Relaxed structures: Li

A uniaxial stress strained pure Li along [11-20]. Positive strain is tensile. The atoms and the rest of the lattice relaxed, so that the only stress is the imposed one.

Li (P63/mmc), -2% uniaxial strain along [11-20], relaxed in PBE (VASP):
{"group": "Cmcm", "cell": {"a": 2.969, "b": 5.331, "c": 5.059}, "sites": [["Li", "4c", 0, 0.3398, 0.25]]}

Li (P63/mmc), -1% uniaxial strain along [11-20], relaxed in PBE (VASP):
{"group": "Cmcm", "cell": {"a": 2.999, "b": 5.292, "c": 5.07}, "sites": [["Li", "4c", 0, 0.3372, 0.25]]}

Li (P63/mmc), +1% uniaxial strain along [11-20], relaxed in PBE (VASP):
{"group": "Cmcm", "cell": {"a": 3.059, "b": 5.203, "c": 5.061}, "sites": [["Li", "4c", 0, 0.3288, 0.75]]}

Li (P63/mmc), +2% uniaxial strain along [11-20], relaxed in PBE (VASP):
{"group": "Cmcm", "cell": {"a": 3.09, "b": 5.174, "c": 5.053}, "sites": [["Li", "4c", 0, 0.326, 0.75]]}

Li (P63/mmc), +2% uniaxial strain along [11-20], other dimensions held, relaxed in PBE (VASP):
{"group": "Cmcm", "cell": {"a": 3.09, "b": 5.247, "c": 5.072}, "sites": [["Li", "4c", 0, 0.3301, 0.75]]}
